Relaxed structures: Sn5Si9

In Sn5Si9, one Sn atom in 15 (site 3 of 5) was replaced by In or Bi. All runs used one cell of 42 atoms, in which the atoms and the lattice relaxed.

Sn5Si9 (Cm), relaxed in PBE:
{"group": "Cm", "cell": {"a": 7.223, "b": 4.17, "c": 23.985, "beta": 95.77}, "sites": [["Si", "2a", 0.002, 0.5, 0.5061], ["Si", "2a", 0.0697, 0, 0.2093], ["Si", "2a", 0.1026, 0, 0.3079], ["Si", "2a", 0.1439, 0.5, 0.9317], ["Si", "2a", 0.1771, 0.5, 0.0311], ["Si", "2a", 0.2184, 0, 0.655], ["Si", "2a", 0.2512, 0, 0.7535], ["Si", "2a", 0.3533, 0, 0.0599], ["Si", "2a", 0.4676, 0.5, 0.9029], ["Sn", "2a", 0.0386, 0.5, 0.6158], ["Sn", "2a", 0.2823, 0.5, 0.347], ["Sn", "2a", 0.3223, 0.5, 0.4669], ["Sn", "2a", 0.39, 0, 0.1701], ["Sn", "2a", 0.431, 0.5, 0.7927]]}

In substituting for Sn (site 3 of 5) in Sn5Si9 (Cm), 1 in 15, relaxed in PBE:
42
Lattice="0.0011 7.2062 0.0001 6.2424 3.604 0.0001 -2.0812 -1.2016 -23.944" pbc="T T T"
Si 0 0 -23.208
Si 2.08 3.603 -23.204
Si 4.162 7.206 -23.204
Si 2.079 1.2 -22.513
Si 0 4.806 -22.513
Si 4.163 4.803 -22.513
Sn 2.077 1.199 -19.882
Sn 0.001 4.809 -19.882
Sn 4.166 4.802 -19.882
Si 0 2.409 -18.93
Si 4.156 2.399 -18.93
Si 2.087 6.002 -18.93
Si 0.001 2.387 -16.584
Si 4.175 2.411 -16.584
Si 2.068 6.013 -16.584
Sn 0 0 -15.586
Sn 2.081 3.603 -15.622
Sn 4.162 7.207 -15.622
In 0 0 -12.768
Sn 2.081 3.604 -12.745
Sn 4.163 7.207 -12.745
Si 2.071 1.196 -11.823
Si 0 4.815 -11.823
Si 4.171 4.799 -11.823
Sn 2.094 1.209 -9.221
Sn 0.001 4.789 -9.221
Sn 4.149 4.812 -9.221
Si 0 2.391 -8.251
Si 4.17 2.408 -8.251
Si 2.071 6.011 -8.251
Si 0 2.398 -5.906
Si 4.164 2.404 -5.905
Si 2.077 6.007 -5.906
Sn 2.08 3.603 -4.959
Sn 4.162 7.206 -4.959
Sn -0.001 -0.001 -4.949
Si 0 0 -2.321
Si 2.081 3.604 -2.327
Si 4.163 7.207 -2.327
Si 2.081 1.202 -1.635
Si 0.001 4.804 -1.633
Si 4.161 4.805 -1.633

Bi substituting for Sn (site 3 of 5) in Sn5Si9 (Cm), 1 in 15, relaxed in PBE:
42
Lattice="0.0031 7.2346 0.0006 6.27 3.62 0.0013 -2.0937 -1.2088 -23.987" pbc="T T T"
Si -0.002 -0.001 -23.258
Si 2.087 3.616 -23.249
Si 4.178 7.234 -23.248
Si 2.082 1.202 -22.58
Si -0.003 4.823 -22.58
Si 4.179 4.82 -22.579
Sn 2.079 1.2 -19.945
Sn -0.003 4.826 -19.945
Sn 4.181 4.819 -19.945
Si -0.005 2.417 -19.01
Si 4.166 2.405 -19.01
Si 2.094 6.022 -19.009
Si -0.003 2.44 -16.659
Si 4.149 2.395 -16.659
Si 2.115 6.012 -16.659
Sn -0.005 -0.003 -15.848
Sn 2.086 3.615 -15.687
Sn 4.177 7.234 -15.687
Bi -0.001 0 -12.814
Sn 2.09 3.617 -12.8
Sn 4.18 7.236 -12.799
Si 2.155 1.244 -11.768
Si 0 4.745 -11.77
Si 4.112 4.862 -11.769
Sn 2.094 1.209 -9.151
Sn 0.003 4.82 -9.154
Sn 4.179 4.827 -9.153
Si 0.001 2.41 -8.227
Si 4.182 2.415 -8.225
Si 2.091 6.031 -8.226
Si 0.004 2.41 -5.873
Si 4.185 2.416 -5.872
Si 2.092 6.033 -5.872
Sn 0.001 0.001 -4.934
Sn 2.093 3.619 -4.942
Sn 4.184 7.237 -4.941
Si -0.001 0 -2.305
Si 2.092 3.619 -2.31
Si 4.183 7.236 -2.309
Si 2.091 1.207 -1.64
Si 0.001 4.822 -1.635
Si 4.18 4.825 -1.634
